Relaxed structures: HfTi5Ga6

Films of HfTi5Ga6 with (001) faces were cut to different thicknesses. Each has the bulk's composition, and bare surfaces. Indices refer to the conventional cell of the ordered crystal (Immm). On the tetragonal axes of the simpler crystal in which Ti and Hf aren't told apart, (001) is of the type {110}. The in-plane lattice was held at the bulk's, and all atoms relaxed.

HfTi5Ga6 (Immm), relaxed in PBEsol:
{"group": "Immm", "cell": {"a": 3.968, "b": 7.881, "c": 11.939}, "sites": [["Ga", "4h", 0, 0.2451, 0.5], ["Ga", "8l", 0, 0.2522, 0.1687], ["Hf", "2a", 0, 0, 0], ["Ti", "2d", 0, 0.5, 0], ["Ti", "4i", 0, 0, 0.3332], ["Ti", "4j", 0, 0.5, 0.3294]]}

The (001) surface of HfTi5Ga6 (Immm), 6.0 Å film, relaxed in r2SCAN:
12
Lattice="3.9947 0 0 0 7.9522 0 0 0 17.074" pbc="T T F"
Ga 1.997 1.955 6.482
Ti 0 3.976 6.484
Ga 1.997 5.997 6.482
Ti 0 0 6.55
Ti 1.997 0 8.537
Ga 0 1.953 8.537
Hf 1.997 3.976 8.537
Ga 0 5.999 8.537
Ti 0 0 10.524
Ga 1.997 1.955 10.593
Ti 0 3.976 10.59
Ga 1.997 5.997 10.593

The (001) surface of HfTi5Ga6 (Immm), 6.0 Å film, relaxed in PBEsol:
12
Lattice="3.9682 0 0 0 7.8806 0 0 0 17.074" pbc="T T F"
Ga 1.984 1.936 6.489
Ti 0 3.94 6.517
Ga 1.984 5.945 6.489
Ti 0 0 6.582
Ti 1.984 0 8.537
Ga 0 1.937 8.537
Hf 1.984 3.94 8.537
Ga 0 5.944 8.537
Ti 0 0 10.492
Ga 1.984 1.936 10.585
Ti 0 3.94 10.557
Ga 1.984 5.945 10.585

The (001) surface of HfTi5Ga6 (Immm), 11.9 Å film, relaxed in r2SCAN:
24
Lattice="3.9947 0 0 0 7.9522 0 0 0 23.0437" pbc="T T F"
Ti 0 0 6.541
Ga 1.997 1.954 6.462
Ti 0 3.976 6.467
Ga 1.997 5.998 6.462
Ga 0 1.953 8.455
Hf 1.997 3.976 8.526
Ga 0 5.999 8.455
Ti 1.997 0 8.558
Ti 0 0 10.535
Ga 1.997 1.974 10.539
Ga 1.997 5.979 10.539
Ti 0 3.976 10.578
Ti 1.997 0 12.465
Ga 0 2.002 12.505
Ti 1.997 3.976 12.508
Ga 0 5.95 12.505
Hf 0 0 14.518
Ti 0 3.976 14.485
Ga 1.997 2.023 14.588
Ga 1.997 5.929 14.588
Ti 1.997 3.976 16.503
Ti 1.997 0 16.576
Ga 0 2.022 16.582
Ga 0 5.93 16.582

The (001) surface of HfTi5Ga6 (Immm), 11.9 Å film, relaxed in PBEsol:
24
Lattice="3.9682 0 0 0 7.8806 0 0 0 23.0437" pbc="T T F"
Ga 1.984 1.934 6.489
Ti 0 3.94 6.512
Ga 1.984 5.946 6.489
Ti 0 0 6.583
Ga 0 1.934 8.484
Hf 1.984 3.94 8.544
Ga 0 5.947 8.484
Ti 1.984 0 8.58
Ti 0 0 10.544
Ga 1.984 1.955 10.546
Ga 1.984 5.926 10.546
Ti 0 3.94 10.58
Ti 1.984 0 12.464
Ga 0 1.985 12.498
Ti 1.984 3.94 12.499
Ga 0 5.895 12.498
Hf 0 0 14.5
Ti 0 3.94 14.464
Ga 1.984 2.007 14.56
Ga 1.984 5.874 14.56
Ti 1.984 0 16.532
Ti 1.984 3.94 16.461
Ga 0 2.006 16.554
Ga 0 5.875 16.554

The (001) surface of HfTi5Ga6 (Immm), 17.9 Å film, relaxed in r2SCAN:
36
Lattice="3.9947 0 0 0 7.9522 0 0 0 29.0133" pbc="T T F"
Ga 1.997 1.953 6.438
Ti 0 3.976 6.44
Ga 1.997 5.999 6.438
Ti 0 0 6.515
Ga 0 1.954 8.432
Ga 0 5.999 8.432
Ti 1.997 0 8.531
Hf 1.997 3.976 8.5
Ti 0 0 10.511
Ga 1.997 1.975 10.52
Ga 1.997 5.977 10.52
Ti 0 3.976 10.554
Ti 1.997 0 12.449
Ga 0 2.005 12.484
Ti 1.997 3.976 12.501
Ga 0 5.947 12.484
Hf 0 0 14.507
Ga 1.997 2.024 14.507
Ti 0 3.976 14.507
Ga 1.997 5.928 14.507
Ga 0 2.005 16.529
Ti 1.997 3.976 16.512
Ga 0 5.947 16.529
Ti 1.997 0 16.564
Ti 0 0 18.502
Ga 1.997 1.975 18.493
Ti 0 3.976 18.459
Ga 1.997 5.977 18.493
Ti 1.997 0 20.482
Hf 1.997 3.976 20.513
Ga 0 1.954 20.581
Ga 0 5.999 20.581
Ti 0 0 22.499
Ga 1.997 1.953 22.575
Ti 0 3.976 22.573
Ga 1.997 5.999 22.575

The (001) surface of HfTi5Ga6 (Immm), 17.9 Å film, relaxed in PBEsol:
36
Lattice="3.9682 0 0 0 7.8806 0 0 0 29.0133" pbc="T T F"
Ga 1.984 1.934 6.485
Ti 0 3.94 6.504
Ga 1.984 5.947 6.485
Ti 0 0 6.577
Ga 0 1.934 8.479
Hf 1.984 3.94 8.537
Ga 0 5.946 8.479
Ti 1.984 0 8.572
Ti 0 0 10.536
Ga 1.984 1.956 10.547
Ga 1.984 5.924 10.547
Ti 0 3.94 10.571
Ti 1.984 0 12.464
Ga 0 1.989 12.496
Ti 1.984 3.94 12.509
Ga 0 5.892 12.496
Hf 0 0 14.507
Ga 1.984 2.009 14.507
Ti 0 3.94 14.507
Ga 1.984 5.871 14.507
Ti 1.984 0 16.55
Ga 0 1.989 16.517
Ti 1.984 3.94 16.504
Ga 0 5.892 16.517
Ti 0 3.94 18.442
Ti 0 0 18.477
Ga 1.984 1.956 18.466
Ga 1.984 5.924 18.466
Ti 1.984 0 20.441
Ga 0 1.934 20.534
Hf 1.984 3.94 20.476
Ga 0 5.946 20.534
Ti 0 0 22.436
Ga 1.984 1.934 22.528
Ti 0 3.94 22.509
Ga 1.984 5.947 22.528
